Relaxed structures: C20H18

Hydrostatic pressure was applied to C20H18. The atoms and the lattice relaxed at each pressure.

C20H18 (C2), relaxed in r2SCAN+D3(BJ):
{"group": "C2", "cell": {"a": 11.902, "b": 4.469, "c": 13.319, "beta": 110.68}, "sites": [["C", "4c", 0.0046, 0.6728, 0.8823], ["C", "4c", 0.0519, 0.8764, 0.9774], ["C", "4c", 0.1123, 0.6065, 0.1439], ["C", "4c", 0.1143, 0.755, 0.6534], ["C", "4c", 0.1392, 0.2658, 0.3004], ["C", "4c", 0.1634, 0.7573, 0.0683], ["C", "4c", 0.1637, 0.5923, 0.5904], ["C", "4c", 0.1872, 0.4294, 0.2351], ["C", "4c", 0.1882, 0.9209, 0.7397], ["C", "4c", 0.2126, 0.0999, 0.3863], ["H", "4c", 0.0183, 0.7519, 0.6362], ["H", "4c", 0.0431, 0.2665, 0.2829], ["H", "4c", 0.0606, 0.5989, 0.8383], ["H", "4c", 0.0687, 0.1, 0.9521], ["H", "4c", 0.1075, 0.458, 0.5239], ["H", "4c", 0.1488, 0.0472, 0.7883], ["H", "4c", 0.1743, 0.9739, 0.4358], ["H", "4c", 0.2163, 0.6042, 0.0385], ["H", "4c", 0.2235, 0.9397, 0.1096]]}

C20H18 (C2), relaxed in rVV10:
{"group": "C2", "cell": {"a": 11.824, "b": 4.402, "c": 13.601, "beta": 110.96}, "sites": [["C", "4c", 0.0065, 0.6758, 0.8837], ["C", "4c", 0.0535, 0.8793, 0.9789], ["C", "4c", 0.1122, 0.6072, 0.1444], ["C", "4c", 0.1128, 0.7507, 0.6506], ["C", "4c", 0.1367, 0.2683, 0.3003], ["C", "4c", 0.1644, 0.5904, 0.5885], ["C", "4c", 0.1655, 0.7554, 0.0699], ["C", "4c", 0.1865, 0.9177, 0.7373], ["C", "4c", 0.1869, 0.4296, 0.2359], ["C", "4c", 0.2099, 0.1016, 0.3867], ["H", "4c", 0.0152, 0.7448, 0.6322], ["H", "4c", 0.0391, 0.2721, 0.2818], ["H", "4c", 0.0642, 0.6039, 0.8409], ["H", "4c", 0.0717, 0.1086, 0.9555], ["H", "4c", 0.1083, 0.455, 0.5218], ["H", "4c", 0.145, 0.0428, 0.7848], ["H", "4c", 0.1698, 0.9776, 0.4354], ["H", "4c", 0.2187, 0.5949, 0.0418], ["H", "4c", 0.2275, 0.9407, 0.1105]]}

C20H18 (C2), at 1.5 GPa, relaxed in r2SCAN+D3(BJ):
{"group": "C2", "cell": {"a": 11.543, "b": 4.089, "c": 13.536, "beta": 110.06}, "sites": [["C", "4c", 0.0074, 0.6733, 0.8832], ["C", "4c", 0.0547, 0.8847, 0.9788], ["C", "4c", 0.1067, 0.7564, 0.6496], ["C", "4c", 0.113, 0.6042, 0.1445], ["C", "4c", 0.1396, 0.2618, 0.3041], ["C", "4c", 0.1579, 0.59, 0.5852], ["C", "4c", 0.1671, 0.7529, 0.0685], ["C", "4c", 0.1827, 0.9225, 0.7373], ["C", "4c", 0.1893, 0.4271, 0.2373], ["C", "4c", 0.2149, 0.0958, 0.3914], ["H", "4c", 0.008, 0.7557, 0.6324], ["H", "4c", 0.0408, 0.2614, 0.2867], ["H", "4c", 0.0655, 0.599, 0.8391], ["H", "4c", 0.0735, 0.1301, 0.9562], ["H", "4c", 0.1005, 0.4534, 0.5177], ["H", "4c", 0.1422, 0.0537, 0.7868], ["H", "4c", 0.1756, 0.9686, 0.4424], ["H", "4c", 0.2202, 0.5755, 0.0412], ["H", "4c", 0.2307, 0.9503, 0.1069]]}

C20H18 (C2), at 1.5 GPa, relaxed in rVV10:
{"group": "C2", "cell": {"a": 11.551, "b": 4.079, "c": 13.711, "beta": 110.3}, "sites": [["C", "4c", 0.0081, 0.6762, 0.8837], ["C", "4c", 0.0554, 0.8868, 0.9795], ["C", "4c", 0.1061, 0.7532, 0.648], ["C", "4c", 0.1133, 0.6059, 0.1449], ["C", "4c", 0.1384, 0.2637, 0.3038], ["C", "4c", 0.1585, 0.5872, 0.5846], ["C", "4c", 0.1682, 0.7525, 0.0694], ["C", "4c", 0.1816, 0.921, 0.7359], ["C", "4c", 0.1894, 0.4281, 0.2377], ["C", "4c", 0.2133, 0.0957, 0.3912], ["H", "4c", 0.0065, 0.7503, 0.63], ["H", "4c", 0.0388, 0.2656, 0.2858], ["H", "4c", 0.067, 0.6033, 0.8403], ["H", "4c", 0.0749, 0.1348, 0.9578], ["H", "4c", 0.1013, 0.4486, 0.5172], ["H", "4c", 0.1398, 0.0522, 0.7844], ["H", "4c", 0.1728, 0.9692, 0.4415], ["H", "4c", 0.2212, 0.5713, 0.0426], ["H", "4c", 0.233, 0.951, 0.1073]]}

C20H18 (C2), at 3 GPa, relaxed in r2SCAN+D3(BJ):
{"group": "C2", "cell": {"a": 11.353, "b": 3.881, "c": 13.644, "beta": 109.75}, "sites": [["C", "4c", 0.0088, 0.6735, 0.8833], ["C", "4c", 0.0562, 0.8879, 0.9796], ["C", "4c", 0.1027, 0.758, 0.6473], ["C", "4c", 0.1136, 0.6032, 0.1451], ["C", "4c", 0.1397, 0.2605, 0.306], ["C", "4c", 0.1551, 0.5886, 0.5827], ["C", "4c", 0.1692, 0.749, 0.0688], ["C", "4c", 0.1795, 0.9244, 0.7358], ["C", "4c", 0.1907, 0.4267, 0.2386], ["C", "4c", 0.2158, 0.0935, 0.3939], ["H", "4c", 0.0025, 0.7585, 0.63], ["H", "4c", 0.0395, 0.2596, 0.2885], ["H", "4c", 0.0678, 0.5995, 0.839], ["H", "4c", 0.0761, 0.147, 0.9586], ["H", "4c", 0.0973, 0.4496, 0.5147], ["H", "4c", 0.1385, 0.0593, 0.7857], ["H", "4c", 0.1758, 0.9655, 0.4455], ["H", "4c", 0.2224, 0.5562, 0.043], ["H", "4c", 0.2347, 0.9561, 0.1053]]}

C20H18 (C2), at 3 GPa, relaxed in rVV10:
{"group": "C2", "cell": {"a": 11.371, "b": 3.887, "c": 13.815, "beta": 110.03}, "sites": [["C", "4c", 0.0096, 0.6752, 0.884], ["C", "4c", 0.0569, 0.8885, 0.9803], ["C", "4c", 0.1024, 0.7551, 0.6459], ["C", "4c", 0.1137, 0.6042, 0.1455], ["C", "4c", 0.1384, 0.2635, 0.3058], ["C", "4c", 0.1559, 0.5875, 0.582], ["C", "4c", 0.1701, 0.7475, 0.0697], ["C", "4c", 0.1788, 0.9224, 0.7345], ["C", "4c", 0.1905, 0.4276, 0.2391], ["C", "4c", 0.2142, 0.0956, 0.3937], ["H", "4c", 0.0015, 0.7533, 0.6278], ["H", "4c", 0.0375, 0.2654, 0.2877], ["H", "4c", 0.0695, 0.6028, 0.8404], ["H", "4c", 0.0774, 0.1491, 0.96], ["H", "4c", 0.0982, 0.4472, 0.5142], ["H", "4c", 0.1365, 0.0559, 0.7835], ["H", "4c", 0.173, 0.9694, 0.4447], ["H", "4c", 0.2231, 0.5516, 0.0445], ["H", "4c", 0.2368, 0.9546, 0.106]]}

C20H18 (C2), at 4.5 GPa, relaxed in r2SCAN+D3(BJ):
{"group": "C2", "cell": {"a": 11.215, "b": 3.744, "c": 13.698, "beta": 109.54}, "sites": [["C", "4c", 0.0098, 0.6726, 0.8834], ["C", "4c", 0.0572, 0.889, 0.9801], ["C", "4c", 0.0998, 0.7596, 0.6458], ["C", "4c", 0.1142, 0.602, 0.1456], ["C", "4c", 0.1398, 0.2599, 0.3073], ["C", "4c", 0.1531, 0.5883, 0.5808], ["C", "4c", 0.1708, 0.7458, 0.069], ["C", "4c", 0.1772, 0.9257, 0.7349], ["C", "4c", 0.1917, 0.4263, 0.2396], ["C", "4c", 0.2165, 0.0927, 0.3956], ["H", "4c", 0.0014, 0.7612, 0.3717], ["H", "4c", 0.0386, 0.2591, 0.2897], ["H", "4c", 0.0694, 0.5986, 0.8389], ["H", "4c", 0.0779, 0.1576, 0.96], ["H", "4c", 0.095, 0.4478, 0.5126], ["H", "4c", 0.1358, 0.063, 0.785], ["H", "4c", 0.1759, 0.9645, 0.4476], ["H", "4c", 0.2245, 0.5426, 0.0445], ["H", "4c", 0.2374, 0.9601, 0.1044]]}

C20H18 (C2), at 4.5 GPa, relaxed in rVV10:
{"group": "C2", "cell": {"a": 11.242, "b": 3.77, "c": 13.804, "beta": 109.71}, "sites": [["C", "4c", 0.0104, 0.6754, 0.8836], ["C", "4c", 0.0577, 0.891, 0.9805], ["C", "4c", 0.0997, 0.7557, 0.6447], ["C", "4c", 0.1142, 0.6045, 0.1461], ["C", "4c", 0.1387, 0.2619, 0.3072], ["C", "4c", 0.1539, 0.5849, 0.5805], ["C", "4c", 0.1715, 0.7471, 0.0698], ["C", "4c", 0.1766, 0.9239, 0.7338], ["C", "4c", 0.1915, 0.4275, 0.2399], ["C", "4c", 0.2149, 0.0924, 0.3954], ["H", "4c", 0.0021, 0.7549, 0.3733], ["H", "4c", 0.0369, 0.2639, 0.2892], ["H", "4c", 0.0708, 0.602, 0.8397], ["H", "4c", 0.0787, 0.1595, 0.9607], ["H", "4c", 0.096, 0.4424, 0.5125], ["H", "4c", 0.1341, 0.0608, 0.7832], ["H", "4c", 0.1734, 0.9652, 0.4469], ["H", "4c", 0.2251, 0.5429, 0.0455], ["H", "4c", 0.2389, 0.9606, 0.1052]]}
